Relaxed structures: Ca2ZnGe3H2

In Ca2ZnGe3H2, one Ca atom in 8 (site 1 of 2) was replaced by Li, Rb or Sr. All runs used one cell of 32 atoms, in which the atoms and the lattice relaxed.

Li substituting for Ca (site 1 of 2) in Ca2ZnGe3H2 (Pm), 1 in 8, relaxed in PBE (GPAW):
32
Lattice="-4.8027 0 -7.1769 4.9382 0 -7.2662 -4.8704 -8.1405 0.0447" pbc="T T T"
H 0.415 0 -12.079
Zn -2.65 -4.084 -12.016
Ca -4.685 -6.135 -10.892
Ca 0.186 -2.005 -10.936
Ge 2.9 0 -9.769
Ge -1.909 0 -9.658
Ge -1.92 -4.051 -9.636
H 0.484 -2.058 -8.491
H -4.387 -6.082 -8.446
Ge -2.645 -6.12 -8.384
H -4.389 -2.035 -8.45
Ge -2.706 -2 -8.362
Ge 2.226 -2.02 -8.429
Ge -7.576 -6.141 -8.317
Ca 0.076 -4.096 -7.118
Ca -4.794 -4.045 -7.073
Ca 0.065 0 -7.13
Li 4.541 0 -6.688
Ge -6.854 -6.096 -5.964
Ge -2.05 -6.104 -5.996
Ge -1.983 -2.045 -6.008
Ge 2.821 -2.037 -6.04
Zn -2.801 0 -4.915
Zn -2.717 -4.056 -4.795
H 0.404 -4.103 -4.792
H 0.376 0 -4.784
Zn 2.119 0 -4.844
H -4.467 -4.038 -4.748
Ca -4.767 -6.091 -3.661
Ca 0.104 -2.049 -3.705
Ge -1.988 -4.09 -2.414
H -4.457 -6.105 -1.228

Rb substituting for Ca (site 1 of 2) in Ca2ZnGe3H2 (Pm), 1 in 8, relaxed in PBE (GPAW):
32
Lattice="-4.9259 0 -7.2436 5.0464 0 -7.3231 -4.9862 -8.1802 0.0398" pbc="T T T"
Zn -2.816 -4.179 -12.092
H 0.453 0 -12.03
Ca 0.109 -1.969 -10.966
Ca -4.877 -6.211 -10.926
Ge 2.871 0 -9.826
Ge -1.935 -4.167 -9.75
Ge -2.015 0 -9.733
H -4.363 -2.258 -8.618
H -4.517 -6.092 -8.497
Ge -2.671 -2.112 -8.472
H 0.47 -2.088 -8.537
Ge 2.218 -2.042 -8.456
Ge -7.657 -6.068 -8.433
Ge -2.768 -6.138 -8.416
Rb 5.009 0 -7.352
Ca 0.049 0 -7.151
Ca -4.969 -4.084 -7.085
Ca 0.017 -4.096 -7.125
Ge -2.056 -2.037 -6.057
Ge -7.043 -6.143 -6.017
Ge -2.222 -6.06 -5.991
Ge 2.764 -2.12 -6.031
Zn -2.869 0 -4.876
Zn 2.165 0 -4.884
H 0.361 -4.199 -4.782
Zn -2.876 -4.001 -4.809
H 0.387 0 -4.805
H -4.625 -3.981 -4.742
Ca 0.116 -2.073 -3.77
Ca -4.87 -6.107 -3.73
Ge -1.996 -4.013 -2.467
H -4.423 -5.922 -1.335

Sr substituting for Ca (site 1 of 2) in Ca2ZnGe3H2 (Pm), 1 in 8, relaxed in PBE (GPAW):
32
Lattice="-4.7975 0 -7.2115 4.8197 0 -7.2262 -4.8086 -8.3431 0.0074" pbc="T T T"
Sr 0 0 -14.375
Zn -2.73 -4.196 -12.054
H 0.358 0 -11.947
Ca -4.718 -6.272 -10.916
Ca 0.091 -2.071 -10.923
Ge -1.966 -4.201 -9.669
Ge -2.002 0 -9.662
Ge 2.795 0 -9.68
H -4.396 -2.162 -8.494
H 0.374 -2.087 -8.455
H -4.435 -6.257 -8.447
Ge -2.704 -6.257 -8.369
Ge -7.474 -6.223 -8.389
Ge -2.665 -2.12 -8.396
Ge 2.105 -2.086 -8.377
Ca -4.851 -4.178 -7.076
Ca -0.043 -4.165 -7.083
Ca -0.041 0 -7.093
Ge -6.887 -6.26 -5.978
Ge -2.117 -6.233 -5.96
Ge -2.079 -2.084 -5.985
Ge 2.691 -2.11 -5.967
Zn 2.082 0 -4.855
H 0.321 -4.199 -4.765
H -4.487 -4.144 -4.758
Zn -2.741 -4.147 -4.835
Zn -2.713 0 -4.837
H 0.329 0 -4.781
Ca -4.714 -6.25 -3.73
Ca 0.095 -2.093 -3.737
Ge -1.977 -4.142 -2.45
H -4.407 -6.182 -1.275
